P2TeSeS (C2/m)

This crystal was built from Bi2Te2S (R-3m) by replacing 50% of the Te by Se in an ordered pattern, then replacing Bi by P.

The geometry is from rev-vdW-DF2 (VASP, 450 eV cutoff) under symmetry constraints. Single-point runs followed with the hybrid HSE06+D3(BJ) (VASP).

Computing times, on virtual CPUs of a shared Intel Xeon server
Method | k-points | One run
rev-vdW-DF2 (VASP) | 7×4×7 | not given
rMS-RPBEl (VASP) | 7×4×7 | not given
r2SCAN+D3(BJ) (GPAW) | 7×4×7 | 11 min on 8 CPUs
PBEsol0 (VASP) | 4×2×4 | not given
HSE06+D3(BJ) (VASP) | 4×2×4 | not given
One run is the wall time to compute the 10-atom cell from scratch, at fixed geometry with those k-points, plus any analysis of its bands, orbitals and charges, which differs between methods.

A machine-learned potential finds that this structure, once disturbed, distorts and gains at least 29 meV per atom. Spin-orbit coupling is left out of the properties listed below, though the crystal holds Te. The formation energy's elemental references include orthorhombic P and the S8 molecule. A review of the runs doubts the band gap, formation energy and harmonic-mean hole mass from PBEsol+D3(BJ) (SIESTA), as this method may have relaxed the cell to another structure than the given one.

The crystal is monoclinic (C2/m). Its primitive cell in JSON:
{"lattice_angstrom": [[1.8524, 3.2085, 0.0], [-5.6068, 3.2371, -0.4068], [2.3326, 0.7922, 9.8369]], "species": ["S", "S", "Se", "Se", "Te", "Te", "P", "P", "P", "P"], "fractional": [[0.0065, 0.0236, 0.9871], [0.4935, 0.4764, 0.0129], [0.6523, 0.0649, 0.6954], [0.8477, 0.4351, 0.3046], [0.1807, 0.5527, 0.6386], [0.3193, 0.9473, 0.3614], [0.8961, 0.7339, 0.2079], [0.43, 0.2476, 0.1399], [0.6039, 0.7661, 0.7921], [0.07, 0.2524, 0.8601]]}

Property | rev-vdW-DF2 | HSE06+D3(BJ)
Band gap (eV) | 0.49 | 1.00
Formation energy (eV/atom) | 0.010 | n/a
Volume per atom (Å³) | 23.35 | n/a
Harmonic-mean hole mass (m_e) | 0.35 | n/a

In rev-vdW-DF2 the gap is indirect. Local-orbital PBEsol+D3(BJ) in the program SIESTA disagrees on the volume per atom, giving 19.97 Å³. The hybrid PBEsol0 in the program VASP disagrees on the band gap, giving 1.47 eV.

At 0 K, the machine-learned potential PET-OMat-S+D3(BJ) finds it unstable against strain.